Crystal record: C14H4Te12 (P21)

This crystal was modelled from C14H4S12 (P21) by replacing S by Te.

We optimised the atoms and lattice with plane-wave HSE06+D3 in VASP, keeping the symmetry. For comparison we relaxed it with r2SCAN+D3(BJ) (our DFT code).

Computing times, on virtual CPUs of a shared AMD EPYC server
Method | k-points | One run
HSE06+D3 (VASP) | 3×1×2 | not given
r2SCAN+D3(BJ) (our DFT code) | 4×1×3 | 85 s on 8 CPUs
r2SCAN+D4 (VASP) | 4×1×3 | not given
mTASK (VASP) | 4×1×3 | not given
DD-r2SCANH (VASP) | 2×1×1 | not given
One run is the wall time to compute the 60-atom cell from scratch, at fixed geometry with those k-points, plus any analysis of its bands, orbitals and charges, which differs between methods. One run of DD-r2SCANH (VASP) leaves out the run for its permittivity. Semilocal runs correct the energies, forces and stresses of HSE06+D3 (VASP) for a coarse k-mesh, and a single run's time leaves them out.

An atom moved by 0.8 Å as the cell relaxed, so its bonds may not be those that it was built with. Spin-orbit coupling is left out of the properties listed below, though the crystal holds Te. The formation energy's elemental references include diamond-cubic C. HSE06+D3 (VASP): In tests on layered crystals, this functional mostly had a layer's own lattice within 1%, but put the layers 2 to 3% too far apart. The HSE06+D3 k-mesh is coarse, which can put its gap about 0.05 eV off.

The crystal is monoclinic (P21). Its primitive cell in extended XYZ format, in Å:
60
Lattice="7.0499 0 0.0514 0 19.2067 0 -3.2681 0 9.8789" pbc="T T T"
H 5.158 0.752 1.869
H -1.376 10.356 8.062
H 0.39 1.051 2.707
H 3.392 10.654 7.223
H 4.847 7.203 2.225
H -1.066 16.806 7.706
H 0.088 7.499 3.041
H 3.694 17.102 6.889
C 6.035 0.421 1.319
C -2.253 10.025 8.611
C 0.212 0.59 1.739
C 3.57 10.193 8.191
C 3.782 0.87 8.345
C 0 10.473 1.585
C -2.021 1.023 8.742
C 5.803 10.626 1.189
C -2.058 2.689 6.251
C 5.839 12.293 3.679
C 5.315 3.283 5.148
C -1.533 12.887 4.782
C 5.546 4.032 2.26
C -1.765 13.635 7.67
C -0.268 4.24 2.669
C 4.049 13.843 7.261
C 3.743 5.002 9.714
C 0.038 14.605 0.216
C 4.061 5.601 8.561
C -0.279 15.204 1.369
C 4.014 7.265 6.069
C -0.232 16.868 3.862
C -1.785 7.41 6.455
C 5.566 17.014 3.475
C 5.036 7.675 3.186
C -1.254 17.279 6.745
C -0.782 7.839 3.596
C 4.564 17.443 6.334
Te 2.406 18.81 9.308
Te 1.376 9.207 0.622
Te 1.92 0.099 0.631
Te 1.862 9.702 9.299
Te 3.054 2.02 6.759
Te 0.728 11.623 3.172
Te -0.725 2.396 7.849
Te 4.507 11.999 2.081
Te 3.971 3.501 3.546
Te -0.189 13.104 6.384
Te 0.143 4.139 4.721
Te 3.639 13.742 5.209
Te 5.135 4.142 0.209
Te -1.353 13.746 9.721
Te 1.308 4.766 1.382
Te 2.474 14.369 8.549
Te 2.716 5.903 6.974
Te 1.066 15.506 2.956
Te -1.049 6.257 8.035
Te 4.831 15.86 1.895
Te 3.34 8.189 4.301
Te 0.441 17.793 5.63
Te -0.401 8.662 5.481
Te 4.183 18.265 4.45

Method | Band gap (eV) | Formation energy (eV/atom) | Volume per atom (Å³)
HSE06+D3 | 1.31 | n/a | 22.35
r2SCAN+D3(BJ) | 0.72 | 0.634 | 21.51

In HSE06+D3 the valence edge is mainly Te p and C p; the conduction edge is mainly Te p and C p.

At 0 K, rVV10 in our DFT code finds a vibration that is very soft or unstable. In r2SCAN+D3(BJ) it is unstable against its elements.